BaInGaTe4 (P-42m)

This crystal was modelled from BaAl2Te4 (P4/nbm) by replacing 50% of the Al by Ga in an ordered pattern, then replacing Al by In.

r2SCAN: meta-GGA DFT (our DFT code), gave the structure
HSE06: hybrid DFT (our DFT code), at the r2SCAN geometry
PBEsol: plane-wave DFT (our DFT code), relaxed for itself

Computing times, on virtual CPUs of a shared AMD EPYC server
Method | k-points | One run
r2SCAN (our DFT code) | 3×3×4 | 55 s on 2 CPUs
PBEsol (our DFT code) | 3×3×4 | 46 s on 1 CPU
LAK (VASP) | 3×3×4 | not given
HSE06 (our DFT code) | 2×2×2 | 49 s on 2 CPUs
Hartree-Fock (our DFT code) | 2×2×2 | 88 s on 2 CPUs
One run is the wall time to compute the 14-atom cell from scratch, at fixed geometry with those k-points, plus any analysis of its bands, orbitals and charges, which differs between methods.

Spin-orbit coupling is left out of the properties listed below, though the crystal holds Te.

data_BaInGaTe4
_symmetry_space_group_name_H-M 'P-42m'
_symmetry_Int_Tables_number 111
_cell_length_a 8.641
_cell_length_b 8.641
_cell_length_c 6.998
_cell_angle_alpha 90
_cell_angle_beta 90
_cell_angle_gamma 90
loop_
_atom_site_label
_atom_site_fract_x
_atom_site_fract_y
_atom_site_fract_z
Ga1 0 0 0
In1 0.5 0.5 0
In2 0 0 0.5
Ga2 0.5 0.5 0.5
Te1 0.3281 0.6719 0.2662
Te2 0.1714 0.1714 0.2328
Ba1 0 0.5 0

Ba has 8 Te at 3.59 to 3.70 Å; In has 4 Te at 2.81 Å; Ga has 4 Te at 2.65 to 2.66 Å.

Band gap (eV): r2SCAN gives 1.07, HSE06 gives 1.43, PBEsol gives 0.48
Formation energy (eV/atom): r2SCAN gives −0.963, PBEsol gives −0.756
Volume per atom (Å³): r2SCAN gives 37.32, PBEsol gives 35.00
Bulk modulus (GPa): PBEsol gives 23
Harmonic-mean electron mass (m_e): r2SCAN gives 0.251, PBEsol gives 0.204
Harmonic-mean hole mass (m_e): r2SCAN gives 0.70, PBEsol gives 0.27

In r2SCAN the valence edge is mainly Te p; the conduction edge is mainly Te p, Ga s and In s. Hartree-Fock typically makes a semiconductor's gap 5.9 eV too wide. Hartree-Fock in our DFT code disagrees on the band gap, giving 6.47 eV. OFR2 in the program VASP has no result, as it failed a test of convergence.

At 0 K, r2SCAN finds no imaginary vibration at the zone centre.